Computed properties of Na2ScCoO4 (P2/m)

This crystal was modelled from Na2ScCrO4 (P2/m) by replacing Cr by Co.

How was it computed?
We optimised the atoms and lattice with plane-wave r2SCAN in VASP, keeping the symmetry. For comparison we relaxed it with the hybrid HSE06 (VASP) and PBEsol (VASP).

Computing times, on virtual CPUs of a shared Intel Xeon server
Method | k-points | One run
r2SCAN (VASP) | 8×13×8 | not given
r2SCAN (GPAW) | 8×13×8 | 11 min on 8 CPUs
PBEsol (VASP) | 8×13×8 | not given
r2SCAN+rVV10 (VASP) | 8×13×8 | not given
SCAN+rVV10 (VASP) | 8×13×8 | not given
HSE12s (VASP) | 3×5×3 | not given
HSE06 (VASP) | 3×5×3 | not given
RPA@r2SCAN (VASP) | n/a | not given
One run is the wall time to compute the 8-atom cell from scratch, at fixed geometry with those k-points, plus any analysis of its bands, orbitals and charges, which differs between methods. Semilocal runs correct the energies, forces and stresses of HSE12s (VASP) and HSE06 (VASP) for a coarse k-mesh, and a single run's time leaves them out. The RPA's time for a cell covers about twenty starts of its program, on the primitive cell and several k-meshes, which count as one run.

The properties listed below are for a state with no moment on Co. The HSE06 k-mesh is coarse, which can put its gap about 0.1 eV off.

Where are the atoms?
data_Na2ScCoO4
_symmetry_space_group_name_H-M 'P2/m'
_symmetry_Int_Tables_number 10
_cell_length_a 5.159
_cell_length_b 3.036
_cell_length_c 5.629
_cell_angle_alpha 90
_cell_angle_beta 108.42
_cell_angle_gamma 90
loop_
_atom_site_label
_atom_site_fract_x
_atom_site_fract_y
_atom_site_fract_z
O1 0.2497 0 0.7067
O2 0.2857 0.5 0.3029
Na1 0 0 0
Na2 0.5 0.5 0
Sc1 0 0.5 0.5
Co1 0.5 0 0.5

What does the calculation predict?
Property | Method and value
Band gap (eV) | r2SCAN gives 1.49, HSE06 gives 3.76, PBEsol gives 0.55
Formation energy (eV/atom) | r2SCAN gives −2.321, HSE06 gives −2.225, PBEsol gives −2.095
Volume per atom (Å³) | r2SCAN gives 10.45, HSE06 gives 10.50, PBEsol gives 10.40
Harmonic-mean electron mass (m_e) | PBEsol gives 1.233

In r2SCAN the valence edge is mainly Co d and O p; the conduction edge is mainly Co d. PBEsol+DMFT in the program w2dynamics has no result, as its moments came out too far above those with which the cell was relaxed.

What is known of its stability?
At 0 K, the machine-learned potential MACE-MPA-0 finds it unstable against strain. The RPA's numerical error is about 5 meV per atom in a crystal with a clear gap and 15 in one without (40 in a magnetic metal), or at times three times that, so it doesn't resolve smaller differences. Its formation energies count from magnetic elements whose own energies can be 0.1 to 0.2 eV per atom off. In RPA@r2SCAN (VASP), at the r2SCAN geometry, this crystal's formation energy from the elements is −2.271 eV/atom.